Relaxed structures: Ca4Al2Mn2O11

In Ca4Al2Mn2O11, every Al atom was replaced by Sc, Ga or In. Each began in the structure of Ca4Al2Mn2O11, and the atoms and the lattice relaxed within its symmetry.

Ca4Al2Mn2O11 (P4/mmm), spin-polarized, not the ground state, unstable to distortion according to a learned potential, relaxed in PBE:
{"group": "P4/mmm", "cell": {"a": 5.272, "c": 7.559}, "sites": [["Al", "2g", 0, 0, 0.2299], ["Ca", "2e", 0, 0.5, 0.5], ["Ca", "2f", 0, 0.5, 0], ["Mn", "2h", 0.5, 0.5, 0.2602], ["O", "1a", 0, 0, 0], ["O", "1c", 0.5, 0.5, 0], ["O", "1d", 0.5, 0.5, 0.5], ["O", "8r", 0.2444, 0.2444, 0.2705]]}

Ca4Sc2Mn2O11 (P4/mmm), held on the lattice of Ca4Al2Mn2O11, spin-polarized, relaxed in PBE:
{"group": "P4/mmm", "cell": {"a": 5.272, "c": 7.559}, "sites": [["Ca", "2e", 0, 0.5, 0.5], ["Ca", "2f", 0, 0.5, 0], ["Mn", "2h", 0.5, 0.5, 0.2626], ["O", "1a", 0, 0, 0], ["O", "1c", 0.5, 0.5, 0], ["O", "1d", 0.5, 0.5, 0.5], ["O", "8r", 0.2568, 0.2568, 0.2748], ["Sc", "2g", 0, 0, 0.249]]}
